Relaxed structures: CaCo6As4

In CaCo6As4, one Co atom in 18 (11-fold site) was replaced by Ni or Rh. All runs used one cell of 33 atoms, in which the atoms and the lattice relaxed.

CaCo6As4 (P-6m2), relaxed in r2SCAN (our DFT code):
{"group": "P-6m2", "cell": {"a": 6.769, "c": 3.607}, "sites": [["As", "1c", "1/3", "2/3", 0], ["As", "3k", 0.3755, 0.1878, 0.5], ["Ca", "1a", 0, 0, 0], ["Co", "3j", 0.5359, 0.0718, 0], ["Co", "3k", 0.2052, 0.4103, 0.5]]}

CaCo6As4 (P-6m2), relaxed in PBEsol (our DFT code):
{"group": "P-6m2", "cell": {"a": 6.734, "c": 3.586}, "sites": [["As", "1c", "1/3", "2/3", 0], ["As", "3k", 0.3766, 0.1883, 0.5], ["Ca", "1a", 0, 0, 0], ["Co", "3j", 0.5362, 0.0724, 0], ["Co", "3k", 0.2051, 0.4102, 0.5]]}

CaCo6As4 (P-6m2), relaxed in SOGGA (VASP):
{"group": "P-6m2", "cell": {"a": 6.714, "c": 3.579}, "sites": [["As", "1c", "1/3", "2/3", 0], ["As", "3k", 0.3774, 0.1887, 0.5], ["Ca", "1a", 0, 0, 0], ["Co", "3j", 0.5361, 0.0723, 0], ["Co", "3k", 0.2053, 0.4106, 0.5]]}

CaCo6As4 (P-6m2), relaxed in r2SCAN+rVV10 (our DFT code):
{"group": "P-6m2", "cell": {"a": 6.748, "c": 3.595}, "sites": [["As", "1c", "1/3", "2/3", 0], ["As", "3k", 0.3755, 0.1878, 0.5], ["Ca", "1a", 0, 0, 0], ["Co", "3j", 0.5358, 0.0716, 0], ["Co", "3k", 0.2051, 0.4103, 0.5]]}

CaCo6As4 (P-6m2), relaxed in HSE06 (our DFT code):
{"group": "P-6m2", "cell": {"a": 6.722, "c": 3.579}, "sites": [["As", "1c", "1/3", "2/3", 0], ["As", "3k", 0.3779, 0.189, 0.5], ["Ca", "1a", 0, 0, 0], ["Co", "3j", 0.5323, 0.0645, 0], ["Co", "3k", 0.2045, 0.4091, 0.5]]}

Ni substituting for Co (11-fold site) in CaCo6As4 (P-6m2), 1 in 18, relaxed in r2SCAN (our DFT code):
33
Lattice="6.7705 0.0041 3.6108 -3.3817 5.8655 3.6108 -3.389 -5.8699 3.6112" pbc="T T T"
Ni -1.345 -3.137 3.611
Co 1.306 -3.12 3.608
Ca -0.005 -0.001 3.616
Co -3.379 0.415 3.605
Co 3.386 0.42 3.611
Co -2.053 2.723 3.611
As -1.485 -4.786 5.431
As 1.47 -4.762 5.411
Co -3.382 -3.468 5.416
Co 3.384 -3.463 5.418
As 0.014 -2.189 5.43
Co -4.686 -1.217 5.421
Co -2.08 -1.204 5.415
Co 2.092 -1.199 5.412
Co 4.694 -1.203 5.417
As -4.868 1.078 5.403
As -1.912 1.103 5.422
As 1.908 1.104 5.414
As 4.868 1.102 5.416
Co 0.001 2.406 5.415
As -3.368 3.675 5.402
As 3.386 3.665 5.418
Co -1.291 4.658 5.416
Co 1.306 4.665 5.417
Ca 3.38 -5.861 7.217
Co -1.323 -3.143 7.215
Co 1.332 -3.147 7.227
As -3.379 -1.961 7.22
As 3.37 -1.946 7.222
Ca -0.006 0.003 7.222
Co -3.416 0.424 7.225
Co 2.06 2.717 7.228
As 0.008 3.906 7.224

Ni substituting for Co (11-fold site) in CaCo6As4 (P-6m2), 1 in 18, relaxed in PBEsol (our DFT code):
33
Lattice="6.7351 0.0042 3.5906 -3.3639 5.8348 3.5906 -3.3713 -5.8393 3.591" pbc="T T T"
Ni -1.335 -3.122 3.591
Co 1.296 -3.106 3.589
Ca -0.005 0 3.596
Co -3.361 0.418 3.586
Co 3.37 0.422 3.593
Co -2.044 2.705 3.589
As -1.472 -4.758 5.402
As 1.456 -4.734 5.381
Co -3.364 -3.449 5.383
Co 3.367 -3.445 5.39
As 0.014 -2.185 5.401
Co -4.663 -1.209 5.392
Co -2.069 -1.198 5.383
Co 2.08 -1.193 5.38
Co 4.669 -1.197 5.389
As -4.837 1.076 5.371
As -1.907 1.101 5.391
As 1.904 1.102 5.385
As 4.837 1.1 5.386
Co 0.002 2.393 5.386
As -3.351 3.649 5.37
As 3.369 3.639 5.387
Co -1.284 4.634 5.386
Co 1.3 4.641 5.386
Ca 3.361 -5.831 7.176
Co -1.313 -3.13 7.174
Co 1.321 -3.133 7.187
As -3.361 -1.95 7.179
As 3.349 -1.934 7.181
Ca -0.006 0.003 7.181
Co -3.397 0.426 7.184
Co 2.054 2.702 7.188
As 0.008 3.886 7.184

Ni substituting for Co (11-fold site) in CaCo6As4 (P-6m2), 1 in 18, relaxed in SOGGA (VASP):
33
Lattice="6.7159 0.004 3.5829 -3.3545 5.8181 3.5829 -3.3615 -5.8224 3.5832" pbc="T T T"
Ni -1.331 -3.113 3.583
Co 1.294 -3.098 3.581
Ca -0.005 0 3.589
Co -3.352 0.417 3.578
Co 3.361 0.419 3.585
Co -2.037 2.698 3.581
As -1.464 -4.742 5.391
As 1.448 -4.718 5.369
Co -3.354 -3.437 5.371
Co 3.357 -3.433 5.378
As 0.013 -2.183 5.39
Co -4.648 -1.206 5.381
Co -2.064 -1.195 5.371
Co 2.075 -1.19 5.368
Co 4.654 -1.195 5.378
As -4.819 1.076 5.359
As -1.906 1.101 5.38
As 1.903 1.101 5.373
As 4.82 1.099 5.374
Co 0.002 2.388 5.374
As -3.342 3.635 5.358
As 3.359 3.624 5.376
Co -1.279 4.62 5.374
Co 1.294 4.627 5.375
Ca 3.352 -5.814 7.16
Co -1.31 -3.121 7.159
Co 1.318 -3.124 7.171
As -3.351 -1.945 7.164
As 3.339 -1.928 7.166
Ca -0.006 0.003 7.166
Co -3.386 0.424 7.168
Co 2.047 2.695 7.173
As 0.008 3.874 7.168

Ni substituting for Co (11-fold site) in CaCo6As4 (P-6m2), 1 in 18, relaxed in r2SCAN+rVV10 (our DFT code):
33
Lattice="6.7496 0.0039 3.5994 -3.3714 5.8472 3.5994 -3.3784 -5.8516 3.5998" pbc="T T T"
Ni -1.341 -3.127 3.6
Co 1.303 -3.11 3.596
Ca -0.005 -0.001 3.605
Co -3.369 0.414 3.594
Co 3.376 0.418 3.599
Co -2.046 2.715 3.599
As -1.481 -4.771 5.414
As 1.465 -4.747 5.394
Co -3.372 -3.457 5.398
Co 3.374 -3.453 5.401
As 0.014 -2.183 5.412
Co -4.672 -1.213 5.404
Co -2.073 -1.2 5.397
Co 2.085 -1.195 5.395
Co 4.679 -1.199 5.4
As -4.853 1.075 5.386
As -1.906 1.1 5.405
As 1.903 1.101 5.397
As 4.853 1.099 5.399
Co 0.001 2.398 5.398
As -3.358 3.663 5.385
As 3.376 3.653 5.401
Co -1.287 4.644 5.399
Co 1.302 4.651 5.4
Ca 3.369 -5.843 7.194
Co -1.32 -3.133 7.193
Co 1.328 -3.137 7.204
As -3.369 -1.954 7.197
As 3.359 -1.94 7.199
Ca -0.006 0.003 7.199
Co -3.405 0.422 7.202
Co 2.053 2.709 7.205
As 0.008 3.894 7.201

Ni substituting for Co (11-fold site) in CaCo6As4 (P-6m2), 1 in 18, relaxed in HSE06 (our DFT code):
33
Lattice="6.7205 -0.0045 3.5771 -3.3642 5.8179 3.5771 -3.37 -5.8371 3.6028" pbc="T T T"
Co 3.352 0.385 3.514
Ni -1.351 -3.117 3.594
Co 1.315 -3.098 3.62
As 3.36 -1.951 3.595
Ca -0.004 -0.007 3.589
Co -2.027 2.715 3.649
As -1.473 -4.754 5.386
As 1.445 -4.731 5.379
Co -3.369 -3.463 5.384
Co 3.352 -3.461 5.366
As 0.012 -2.191 5.405
Co -4.671 -1.223 5.387
Co -2.066 -1.199 5.4
Co 2.07 -1.193 5.378
Co 4.661 -1.2 5.382
As -4.835 1.058 5.361
As -1.919 1.087 5.386
As 1.898 1.094 5.361
As 4.825 1.085 5.37
Co -0.012 2.375 5.363
As -3.358 3.625 5.38
As 3.354 3.615 5.379
Co -1.292 4.616 5.37
Co 1.289 4.628 5.377
Co -3.398 0.383 7.145
Co 3.369 0.376 7.108
Co -1.348 -3.124 7.179
Co 1.341 -3.137 7.235
As -3.369 -1.961 7.171
As 3.348 -1.954 7.171
Ca -0.015 -0.012 7.171
Co 2.013 2.698 7.164
Ca -0.015 -0.025 10.753

Rh substituting for Co (11-fold site) in CaCo6As4 (P-6m2), 1 in 18, relaxed in r2SCAN (our DFT code):
33
Lattice="6.7876 -0.0017 3.6288 -3.3952 5.8774 3.6288 -3.392 -5.8752 3.6283" pbc="T T T"
Ca -3.376 -5.838 3.619
Rh -1.321 -3.154 3.628
Ca -0.024 -0.033 3.638
Co 3.402 0.417 3.636
Co -2.055 2.723 3.622
As 0.003 3.914 3.633
Co 2.055 2.725 3.655
As 1.479 -4.771 5.447
Co 3.387 -3.463 5.431
Co 2.09 -1.197 5.433
Co 4.697 -1.198 5.426
As -4.879 1.081 5.388
As -1.916 1.107 5.439
As 1.904 1.104 5.438
As 4.879 1.1 5.443
Co -0.002 2.411 5.438
As -3.373 3.692 5.383
As 3.388 3.675 5.448
Co -1.297 4.666 5.443
Co 1.304 4.672 5.449
As -1.488 -4.802 5.503
Co -3.401 -3.466 5.46
As 0.02 -2.191 5.498
Co -4.705 -1.209 5.453
Co -2.095 -1.2 5.454
Co 3.392 0.426 7.248
Co 2.06 2.733 7.231
Co 1.328 -3.15 7.267
As 3.336 -1.926 7.257
Ca -0.023 0.013 7.257
Co -3.359 0.392 7.259
Co -2.019 2.713 7.256
As 0.004 3.916 7.254

Rh substituting for Co (11-fold site) in CaCo6As4 (P-6m2), 1 in 18, relaxed in PBEsol (our DFT code):
33
Lattice="6.7515 -0.0009 3.6083 -3.3766 5.8465 3.6083 -3.3748 -5.8452 3.6079" pbc="T T T"
Ca -3.36 -5.81 3.599
Rh -1.313 -3.139 3.608
Ca -0.023 -0.031 3.617
Co 3.384 0.419 3.617
Co -2.047 2.707 3.6
Co 2.05 2.71 3.63
As 0.005 3.894 3.612
As 1.464 -4.743 5.416
Co -3.382 -3.448 5.427
Co 3.369 -3.444 5.403
Co -4.681 -1.203 5.425
Co -2.084 -1.194 5.421
Co 2.078 -1.19 5.399
Co 4.672 -1.193 5.397
As -4.848 1.077 5.357
As -1.912 1.105 5.409
As 1.9 1.101 5.408
As 4.848 1.098 5.412
Co -0.002 2.397 5.407
As 3.371 3.649 5.417
As -3.354 3.666 5.352
Co -1.289 4.641 5.412
Co 1.298 4.648 5.418
As -1.475 -4.775 5.472
As 0.02 -2.186 5.468
Co 1.318 -3.137 7.227
As 3.318 -1.915 7.216
Ca -0.022 0.013 7.216
Co -3.345 0.397 7.218
Co 3.376 0.428 7.206
Co -2.016 2.699 7.215
Co 2.053 2.716 7.195
As 0.005 3.894 7.213

Rh substituting for Co (11-fold site) in CaCo6As4 (P-6m2), 1 in 18, relaxed in SOGGA (VASP):
33
Lattice="6.7317 -0.0007 3.5997 -3.3665 5.8294 3.5997 -3.365 -5.8284 3.5994" pbc="T T T"
Ca -3.351 -5.794 3.59
Rh -1.31 -3.129 3.6
Ca -0.023 -0.029 3.609
Co 3.375 0.416 3.609
Co -2.04 2.699 3.591
Co 2.043 2.703 3.62
As 0.005 3.883 3.603
As -4.83 1.076 5.344
As -3.343 3.65 5.34
As 1.455 -4.726 5.403
Co -3.372 -3.436 5.413
Co 3.359 -3.432 5.391
Co -4.666 -1.201 5.413
Co -2.08 -1.191 5.408
Co 2.074 -1.188 5.386
Co 4.657 -1.191 5.386
As -1.911 1.104 5.396
As 1.899 1.101 5.395
As 4.83 1.097 5.4
Co -0.002 2.392 5.395
As 3.361 3.634 5.404
Co -1.283 4.627 5.4
Co 1.293 4.634 5.404
As -1.466 -4.759 5.459
As 0.02 -2.184 5.455
Co 1.315 -3.129 7.21
As 3.308 -1.91 7.199
Ca -0.022 0.013 7.199
Co -3.338 0.396 7.201
Co 3.367 0.426 7.188
Co -2.012 2.693 7.198
Co 2.046 2.708 7.179
As 0.006 3.883 7.196

Rh substituting for Co (11-fold site) in CaCo6As4 (P-6m2), 1 in 18, relaxed in r2SCAN+rVV10 (our DFT code):
33
Lattice="6.7664 -0.0013 3.6173 -3.3844 5.8592 3.6173 -3.3818 -5.8574 3.6168" pbc="T T T"
Ca -3.366 -5.82 3.608
Rh -1.318 -3.144 3.617
Ca -0.024 -0.032 3.626
Co 3.391 0.415 3.625
Co -2.048 2.715 3.61
Co 2.049 2.718 3.643
As 0.004 3.902 3.621
As 1.473 -4.756 5.43
Co -3.39 -3.456 5.442
Co 3.377 -3.452 5.414
Co -4.691 -1.205 5.437
Co -2.088 -1.196 5.437
Co 2.083 -1.193 5.415
Co 4.682 -1.195 5.409
As -4.864 1.077 5.37
As -1.91 1.104 5.421
As 1.898 1.1 5.421
As 4.864 1.097 5.426
Co -0.002 2.403 5.421
As -3.362 3.681 5.365
As 3.378 3.664 5.431
Co -1.292 4.652 5.426
Co 1.3 4.658 5.431
As -1.484 -4.788 5.486
As 0.02 -2.185 5.481
Co 1.325 -3.14 7.244
As 3.325 -1.919 7.234
Ca -0.023 0.013 7.234
Co -3.35 0.391 7.236
Co 3.382 0.424 7.225
Co -2.013 2.706 7.233
Co 2.053 2.725 7.209
As 0.005 3.904 7.231
